Orthorhombic WVC2 from first principles

WVC2 was modelled from WMoC2 (Imm2; itself made from WC by substitution) by replacing Mo by V.

Quantum ESPRESSO relaxed the cell in PBE, with GBRV 1.5 ultrasoft PBE pseudopotentials, cutoffs of 50 Ry for the orbitals and 400 Ry for the density, and Gaussian smearing of 0.1 eV. A copy was also relaxed with the machine-learned potential PET-OMat-S.

Computing times, on virtual CPUs of a shared server
Method | k-points | One run
PBE (Quantum ESPRESSO) | 14×14×14 | 97 s on 8 CPUs
rSCAN (VASP) | 14×14×14 | not given
PET-OMat-S | n/a | under 1 s on 1 CPU
One run is the wall time to compute the 4-atom cell from scratch, at fixed geometry with those k-points, plus any analysis of its bands, orbitals and charges, which differs between methods.

The density of states is a broadened average over interpolated bands, and can be 20% or more from the value at the Fermi level itself. The formation energy's elemental references include diamond-cubic C. The Fermi velocity is from interpolated bands, which at times puts it 10 to 20% too low.

The crystal is orthorhombic (Imm2). Its primitive cell in fractional coordinates:
a, b, c = 3.99, 3.99, 3.99 Å; α, β, γ = 137.52°, 92.33°, 102.81°
C 0.9157 0.6666 0.2491
C 0.4174 0.6666 0.7509
V 0.0015 0.0015 0
W 0.4987 0.9987 0.5

Property | Method and value
Formation energy (eV/atom) | PBE gives −0.165, PET-OMat-S gives −0.218
Volume per atom (Å³) | PBE gives 9.94, PET-OMat-S gives 9.89
Bulk modulus (GPa) | PET-OMat-S gives 329
Density of states at E_F (states/eV per atom) | PBE gives 0.77
Mean Fermi velocity (10⁵ m/s) | PBE gives 2.6

It has no band gap in PBE, and the states at the Fermi level are mainly V d and W d.

At 0 K, PET-OMat-S finds no imaginary vibration in a supercell of 32 atoms.